Relaxed structures: InGaAl3As5

In InGaAl3As5, every As atom was replaced by N or Sb. Each began in the structure of InGaAl3As5, and the atoms and the lattice relaxed within its symmetry.

InGaAl3As5 (Imm2), relaxed in r2SCAN (VASP):
{"group": "Imm2", "cell": {"a": 4.07, "b": 4.073, "c": 28.828}, "sites": [["Al", "2a", 0, 0, 0.0015], ["Al", "2a", 0, 0, 0.1957], ["Al", "2a", 0, 0, 0.5985], ["As", "2b", 0, 0.5, 0.05], ["As", "2b", 0, 0.5, 0.2433], ["As", "2b", 0, 0.5, 0.4532], ["As", "2b", 0, 0.5, 0.647], ["As", "2b", 0, 0.5, 0.8564], ["Ga", "2a", 0, 0, 0.4044], ["In", "2a", 0, 0, 0.8]]}

InGaAl3As5 (Imm2), relaxed in BEEF-vdW (VASP):
{"group": "Imm2", "cell": {"a": 4.13, "b": 4.134, "c": 29.259}, "sites": [["Al", "2b", 0, 0.5, 0.002], ["Al", "2b", 0, 0.5, 0.1952], ["Al", "2b", 0, 0.5, 0.5986], ["As", "2a", 0, 0, 0.0502], ["As", "2a", 0, 0, 0.2427], ["As", "2a", 0, 0, 0.4539], ["As", "2a", 0, 0, 0.6468], ["As", "2a", 0, 0, 0.8563], ["Ga", "2b", 0, 0.5, 0.4047], ["In", "2b", 0, 0.5, 0.7996]]}

InGaAl3As5 (Imm2), relaxed in LDA (Quantum ESPRESSO):
{"group": "Imm2", "cell": {"a": 4.034, "b": 4.038, "c": 28.511}, "sites": [["Al", "2b", 0, 0.5, 0.0013], ["Al", "2b", 0, 0.5, 0.196], ["Al", "2b", 0, 0.5, 0.5986], ["As", "2a", 0, 0, 0.0498], ["As", "2a", 0, 0, 0.2438], ["As", "2a", 0, 0, 0.4527], ["As", "2a", 0, 0, 0.6472], ["As", "2a", 0, 0, 0.8562], ["Ga", "2b", 0, 0.5, 0.4042], ["In", "2b", 0, 0.5, 0.8002]]}

InGaAl3N5 (Imm2), relaxed in PBEsol (VASP):
{"group": "Imm2", "cell": {"a": 3.195, "b": 3.196, "c": 22.622}, "sites": [["Al", "2a", 0, 0, 0.0048], ["Al", "2a", 0, 0, 0.1907], ["Al", "2a", 0, 0, 0.5976], ["Ga", "2a", 0, 0, 0.4088], ["In", "2a", 0, 0, 0.7982], ["N", "2b", 0, 0.5, 0.0511], ["N", "2b", 0, 0.5, 0.2361], ["N", "2b", 0, 0.5, 0.4588], ["N", "2b", 0, 0.5, 0.6441], ["N", "2b", 0, 0.5, 0.8599]]}

InGaAl3N5 (Imm2), relaxed in BEEF-vdW (VASP):
{"group": "Imm2", "cell": {"a": 3.224, "b": 3.225, "c": 22.888}, "sites": [["Al", "2a", 0, 0, 0.0054], ["Al", "2a", 0, 0, 0.1901], ["Al", "2a", 0, 0, 0.5976], ["Ga", "2a", 0, 0, 0.4093], ["In", "2a", 0, 0, 0.7977], ["N", "2b", 0, 0.5, 0.0514], ["N", "2b", 0, 0.5, 0.2351], ["N", "2b", 0, 0.5, 0.4598], ["N", "2b", 0, 0.5, 0.6437], ["N", "2b", 0, 0.5, 0.8598]]}

InGaAl3Sb5 (Imm2), relaxed in r2SCAN (VASP):
{"group": "Imm2", "cell": {"a": 4.422, "b": 4.426, "c": 31.161}, "sites": [["Al", "2a", 0, 0, 0.0008], ["Al", "2a", 0, 0, 0.1967], ["Al", "2a", 0, 0, 0.5987], ["Ga", "2a", 0, 0, 0.4035], ["In", "2a", 0, 0, 0.8004], ["Sb", "2b", 0, 0.5, 0.0497], ["Sb", "2b", 0, 0.5, 0.245], ["Sb", "2b", 0, 0.5, 0.452], ["Sb", "2b", 0, 0.5, 0.6476], ["Sb", "2b", 0, 0.5, 0.8555]]}

InGaAl3Sb5 (Imm2), relaxed in BEEF-vdW (VASP):
{"group": "Imm2", "cell": {"a": 4.487, "b": 4.49, "c": 31.587}, "sites": [["Al", "2b", 0, 0.5, 0.0014], ["Al", "2b", 0, 0.5, 0.1961], ["Al", "2b", 0, 0.5, 0.5987], ["Ga", "2b", 0, 0.5, 0.404], ["In", "2b", 0, 0.5, 0.8], ["Sb", "2a", 0, 0, 0.05], ["Sb", "2a", 0, 0, 0.2442], ["Sb", "2a", 0, 0, 0.4529], ["Sb", "2a", 0, 0, 0.6473], ["Sb", "2a", 0, 0, 0.8555]]}

InGaAl3Sb5 (Imm2), relaxed in LDA (Quantum ESPRESSO):
{"group": "Imm2", "cell": {"a": 4.364, "b": 4.368, "c": 30.643}, "sites": [["Al", "2b", 0, 0.5, 0.0007], ["Al", "2b", 0, 0.5, 0.1969], ["Al", "2b", 0, 0.5, 0.5987], ["Ga", "2b", 0, 0.5, 0.4034], ["In", "2b", 0, 0.5, 0.8005], ["Sb", "2a", 0, 0, 0.0497], ["Sb", "2a", 0, 0, 0.2453], ["Sb", "2a", 0, 0, 0.4517], ["Sb", "2a", 0, 0, 0.6478], ["Sb", "2a", 0, 0, 0.8554]]}
